VGe2As (R3m)

VGe2As was built from VGe2Bi (R3m; itself made from SiC by substitution) by replacing Bi by As.

Structure relaxed by rev-vdW-DF2 in the program VASP. Also run on that structure: r2SCAN+rVV10 (VASP).

Computing times, on virtual CPUs of a shared server
Method | k-points | One run
rev-vdW-DF2 (VASP) | 11×11×11 | 1.9 min on 2 CPUs
r2SCAN+rVV10 (VASP) | 11×11×11 | 6.2 min on 2 CPUs
One run is the wall time to compute the 4-atom cell from scratch, at fixed geometry with those k-points, plus any analysis of its bands, orbitals and charges, which differs between methods.

The density of states is a broadened average over interpolated bands, and can be 20% or more from the value at the Fermi level itself. The Fermi velocity is from interpolated bands, which at times puts it 10 to 20% too low.

Property | rev-vdW-DF2 | r2SCAN+rVV10
Formation energy (eV/atom) | 0.099 | n/a
Volume per atom (Å³) | 18.69 | n/a
Density of states at E_F (states/eV per atom) | 0.64 | 0.58
Mean Fermi velocity (10⁵ m/s) | 2.8 | 3.0

It has no band gap in rev-vdW-DF2, and the states at the Fermi level are mainly V d.

In rev-vdW-DF2 it is unstable against its elements.

data_VGe2As
_symmetry_space_group_name_H-M 'R3m'
_symmetry_Int_Tables_number 160
_cell_length_a 3.582
_cell_length_b 3.582
_cell_length_c 20.187
_cell_angle_alpha 90
_cell_angle_beta 90
_cell_angle_gamma 120
loop_
_atom_site_label
_atom_site_fract_x
_atom_site_fract_y
_atom_site_fract_z
V1 0 0 0.3137
Ge1 0 0 0.057
Ge2 0 0 0.4653
As1 0 0 0.9141